Relaxed structures: In7P2As2Sb3

The amount of Ga in In7P2As2Sb3 was varied, by putting it in place of one In atom (site 6 of 7) in cells of 56 and 14 atoms. In each cell the atoms and the lattice relaxed.

In7P2As2Sb3 (R3m), relaxed in r2SCAN+SOC:
{"group": "R3m", "cell": {"a": 4.412, "c": 75.881}, "sites": [["As", "3a", 0, 0, 0.5683], ["As", "3a", 0, 0, 0.8557], ["In", "3a", 0, 0, 0.0395], ["In", "3a", 0, 0, 0.178], ["In", "3a", 0, 0, 0.3211], ["In", "3a", 0, 0, 0.4677], ["In", "3a", 0, 0, 0.603], ["In", "3a", 0, 0, 0.7496], ["In", "3a", 0, 0, 0.8906], ["P", "3a", 0, 0, 0.1442], ["P", "3a", 0, 0, 0.7158], ["Sb", "3a", 0, 0, 0.002], ["Sb", "3a", 0, 0, 0.284], ["Sb", "3a", 0, 0, 0.4304]]}

In7P2As2Sb3 (R3m), relaxed in HSE06:
{"group": "R3m", "cell": {"a": 4.41, "c": 75.814}, "sites": [["As", "3a", 0, 0, 0.1443], ["As", "3a", 0, 0, 0.4316], ["In", "3a", 0, 0, 0.1093], ["In", "3a", 0, 0, 0.2504], ["In", "3a", 0, 0, 0.3968], ["In", "3a", 0, 0, 0.5324], ["In", "3a", 0, 0, 0.6789], ["In", "3a", 0, 0, 0.822], ["In", "3a", 0, 0, 0.9606], ["P", "3a", 0, 0, 0.2842], ["P", "3a", 0, 0, 0.8559], ["Sb", "3a", 0, 0, 0.5697], ["Sb", "3a", 0, 0, 0.7159], ["Sb", "3a", 0, 0, 0.998]]}

In7P2As2Sb3 (R3m), relaxed in HISS:
{"group": "R3m", "cell": {"a": 4.377, "c": 75.193}, "sites": [["As", "3a", 0, 0, 0.5685], ["As", "3a", 0, 0, 0.8558], ["In", "3a", 0, 0, 0.0391], ["In", "3a", 0, 0, 0.1781], ["In", "3a", 0, 0, 0.3211], ["In", "3a", 0, 0, 0.4676], ["In", "3a", 0, 0, 0.6034], ["In", "3a", 0, 0, 0.7495], ["In", "3a", 0, 0, 0.8908], ["P", "3a", 0, 0, 0.1442], ["P", "3a", 0, 0, 0.7158], ["Sb", "3a", 0, 0, 0.0018], ["Sb", "3a", 0, 0, 0.284], ["Sb", "3a", 0, 0, 0.4303]]}

Ga substituting for In (site 6 of 7) in In7P2As2Sb3 (R3m), 3.57% Ga, relaxed in r2SCAN:
{"group": "R3m", "cell": {"a": 8.809, "c": 75.641}, "sites": [["As", "3a", 0, 0, 0.068], ["As", "3a", 0, 0, 0.3557], ["As", "9b", 0.0009, 0.5005, 0.3554], ["As", "9b", 0.167, 0.3339, 0.4017], ["Ga", "3a", 0, 0, 0.2496], ["In", "3a", 0, 0, 0.1028], ["In", "3a", 0, 0, 0.3907], ["In", "3a", 0, 0, 0.5396], ["In", "3a", 0, 0, 0.6772], ["In", "3a", 0, 0, 0.8221], ["In", "3a", 0, 0, 0.9677], ["In", "9b", 0.0006, 0.5003, 0.8212], ["In", "9b", 0.0008, 0.5004, 0.3904], ["In", "9b", 0.001, 0.5005, 0.2497], ["In", "9b", 0.0022, 0.5011, 0.9671], ["In", "9b", 0.1669, 0.3338, 0.0112], ["In", "9b", 0.1674, 0.3348, 0.4365], ["In", "9b", 0.1678, 0.3356, 0.8736], ["P", "3a", 0, 0, 0.218], ["P", "3a", 0, 0, 0.6432], ["P", "9b", 0.0003, 0.5001, 0.2159], ["P", "9b", 0.1669, 0.3337, 0.9773], ["Sb", "3a", 0, 0, 0.502], ["Sb", "3a", 0, 0, 0.7847], ["Sb", "3a", 0, 0, 0.9304], ["Sb", "9b", 0.0006, 0.5003, 0.784], ["Sb", "9b", 0.0138, 0.5069, 0.9295], ["Sb", "9b", 0.1679, 0.3358, 0.836]]}

Ga substituting for In (site 6 of 7) in In7P2As2Sb3 (R3m), 3.57% Ga, relaxed in PBEsol:
{"group": "R3m", "cell": {"a": 8.767, "c": 75.253}, "sites": [["As", "3a", 0, 0, 0.6444], ["As", "3a", 0, 0, 0.9322], ["As", "9b", 0.0006, 0.5003, 0.9317], ["As", "9b", 0.1672, 0.3343, 0.9781], ["Ga", "3a", 0, 0, 0.7504], ["In", "3a", 0, 0, 0.0322], ["In", "3a", 0, 0, 0.1778], ["In", "3a", 0, 0, 0.3229], ["In", "3a", 0, 0, 0.4602], ["In", "3a", 0, 0, 0.6094], ["In", "3a", 0, 0, 0.8973], ["In", "9b", 0.0005, 0.5002, 0.3223], ["In", "9b", 0.0017, 0.5008, 0.8969], ["In", "9b", 0.0024, 0.5012, 0.4595], ["In", "9b", 0.167, 0.3339, 0.5121], ["In", "9b", 0.1671, 0.3342, 0.943], ["In", "9b", 0.1672, 0.3345, 0.0836], ["In", "9b", 0.1677, 0.3355, 0.3662], ["P", "3a", 0, 0, 0.357], ["P", "3a", 0, 0, 0.7821], ["P", "9b", 0.0004, 0.5002, 0.3562], ["P", "9b", 0.1668, 0.3336, 0.1174], ["Sb", "3a", 0, 0, 0.0696], ["Sb", "3a", 0, 0, 0.2152], ["Sb", "3a", 0, 0, 0.4978], ["Sb", "9b", 0.0027, 0.5013, 0.4972], ["Sb", "9b", 0.167, 0.334, 0.5492], ["Sb", "9b", 0.1736, 0.3472, 0.4037]]}

Ga substituting for In (site 6 of 7) in In7P2As2Sb3 (R3m), 3.57% Ga, relaxed in HSE06:
{"group": "R3m", "cell": {"a": 8.797, "c": 75.627}, "sites": [["As", "3a", 0, 0, 0.0681], ["As", "3a", 0, 0, 0.3558], ["As", "9b", 0.0008, 0.5004, 0.3555], ["As", "9b", 0.1669, 0.3339, 0.4018], ["Ga", "3a", 0, 0, 0.2495], ["In", "3a", 0, 0, 0.103], ["In", "3a", 0, 0, 0.3908], ["In", "3a", 0, 0, 0.5394], ["In", "3a", 0, 0, 0.6773], ["In", "3a", 0, 0, 0.822], ["In", "3a", 0, 0, 0.9676], ["In", "9b", 0.0006, 0.5003, 0.8212], ["In", "9b", 0.0007, 0.5003, 0.3905], ["In", "9b", 0.001, 0.5005, 0.2497], ["In", "9b", 0.0021, 0.5011, 0.967], ["In", "9b", 0.1669, 0.3338, 0.0112], ["In", "9b", 0.1673, 0.3347, 0.4367], ["In", "9b", 0.1677, 0.3355, 0.8734], ["P", "3a", 0, 0, 0.2179], ["P", "3a", 0, 0, 0.6432], ["P", "9b", 0.0003, 0.5001, 0.2159], ["P", "9b", 0.1668, 0.3337, 0.9773], ["Sb", "3a", 0, 0, 0.502], ["Sb", "3a", 0, 0, 0.7847], ["Sb", "3a", 0, 0, 0.9303], ["Sb", "9b", 0.0005, 0.5003, 0.7841], ["Sb", "9b", 0.0133, 0.5066, 0.9295], ["Sb", "9b", 0.1678, 0.3356, 0.8359]]}

Ga substituting for In (site 6 of 7) in In7P2As2Sb3 (R3m), 3.57% Ga, relaxed in HISS:
{"group": "R3m", "cell": {"a": 8.734, "c": 75.018}, "sites": [["As", "3a", 0, 0, 0.0682], ["As", "3a", 0, 0, 0.3558], ["As", "9b", 0.0008, 0.5004, 0.3555], ["As", "9b", 0.1669, 0.3339, 0.4019], ["Ga", "3a", 0, 0, 0.2495], ["In", "3a", 0, 0, 0.1031], ["In", "3a", 0, 0, 0.3909], ["In", "3a", 0, 0, 0.5392], ["In", "3a", 0, 0, 0.6774], ["In", "3a", 0, 0, 0.822], ["In", "3a", 0, 0, 0.9675], ["In", "9b", 0.0006, 0.5003, 0.8212], ["In", "9b", 0.0007, 0.5004, 0.3906], ["In", "9b", 0.001, 0.5005, 0.2496], ["In", "9b", 0.0022, 0.5011, 0.967], ["In", "9b", 0.1669, 0.3338, 0.0112], ["In", "9b", 0.1673, 0.3347, 0.4368], ["In", "9b", 0.1678, 0.3355, 0.8731], ["P", "3a", 0, 0, 0.2178], ["P", "3a", 0, 0, 0.6432], ["P", "9b", 0.0003, 0.5001, 0.2159], ["P", "9b", 0.1668, 0.3337, 0.9773], ["Sb", "3a", 0, 0, 0.5019], ["Sb", "3a", 0, 0, 0.7847], ["Sb", "3a", 0, 0, 0.9303], ["Sb", "9b", 0.0005, 0.5003, 0.7841], ["Sb", "9b", 0.0132, 0.5066, 0.9295], ["Sb", "9b", 0.1678, 0.3357, 0.8358]]}

Ga substituting for In (site 6 of 7) in In7P2As2Sb3 (R3m), 14.3% Ga, relaxed in r2SCAN:
14
Lattice="-2.1848 3.7843 0 2.1848 3.7843 0 -2.1848 -1.2614 -25.0424" pbc="T T T"
Sb 0 2.523 -24.77
In 0 2.523 -21.935
P -2.185 3.784 -21.173
Ga -2.185 3.784 -18.804
Sb -2.185 1.261 -17.928
In -2.185 1.261 -15.087
P 0 2.523 -14.321
In 0 2.523 -11.755
As -2.185 3.784 -10.896
In -2.185 3.784 -8.251
As 0 5.046 -7.393
In 0 5.046 -4.76
Sb 0 2.523 -3.647
In 0 2.523 -0.838

Ga substituting for In (site 6 of 7) in In7P2As2Sb3 (R3m), 14.3% Ga, relaxed in PBEsol:
14
Lattice="-2.1747 3.7667 0 2.1747 3.7667 0 -2.1747 -1.2556 -24.9242" pbc="T T T"
Sb 0 2.511 -24.64
In 0 2.511 -21.813
P -2.175 3.767 -21.077
Ga -2.175 3.767 -18.711
Sb -2.175 1.256 -17.844
In -2.175 1.256 -15.018
P 0 2.511 -14.263
In 0 2.511 -11.709
As -2.175 3.767 -10.851
In -2.175 3.767 -8.217
As 0 5.022 -7.363
In 0 5.022 -4.743
Sb 0 2.511 -3.622
In 0 2.511 -0.83

Ga substituting for In (site 6 of 7) in In7P2As2Sb3 (R3m), 14.3% Ga, relaxed in r2SCAN+SOC:
14
Lattice="-2.1841 3.7829 0 2.1841 3.7829 0 -2.1841 -1.261 -25.0386" pbc="T T T"
Sb 0 2.522 -24.763
In 0 2.522 -21.927
P -2.184 3.783 -21.169
Ga -2.184 3.783 -18.8
Sb -2.184 1.261 -17.924
In -2.184 1.261 -15.084
P 0 2.522 -14.32
In 0 2.522 -11.755
As -2.184 3.783 -10.895
In -2.184 3.783 -8.252
As 0 5.044 -7.393
In 0 5.044 -4.762
Sb 0 2.522 -3.646
In 0 2.522 -0.838

Ga substituting for In (site 6 of 7) in In7P2As2Sb3 (R3m), 14.3% Ga, relaxed in HSE06:
14
Lattice="-2.1839 3.7827 0 2.1839 3.7827 0 -2.1839 -1.2609 -25.027" pbc="T T T"
Sb 0 2.522 -24.76
In 0 2.522 -21.925
P -2.184 3.783 -21.169
Ga -2.184 3.783 -18.792
Sb -2.184 1.261 -17.915
In -2.184 1.261 -15.076
P 0 2.522 -14.313
In 0 2.522 -11.749
As -2.184 3.783 -10.888
In -2.184 3.783 -8.244
As 0 5.044 -7.384
In 0 5.044 -4.752
Sb 0 2.522 -3.642
In 0 2.522 -0.837

Ga substituting for In (site 6 of 7) in In7P2As2Sb3 (R3m), 14.3% Ga, relaxed in HISS:
14
Lattice="-2.1675 3.7543 0 2.1675 3.7543 0 -2.1675 -1.2514 -24.822" pbc="T T T"
Sb 0 2.503 -24.572
In 0 2.503 -21.774
P -2.168 3.754 -21.001
Ga -2.168 3.754 -18.643
Sb -2.168 1.251 -17.77
In -2.168 1.251 -14.957
P 0 2.503 -14.19
In 0 2.503 -11.643
As -2.168 3.754 -10.791
In -2.168 3.754 -8.162
As 0 5.006 -7.314
In 0 5.006 -4.693
Sb 0 2.503 -3.617
In 0 2.503 -0.832
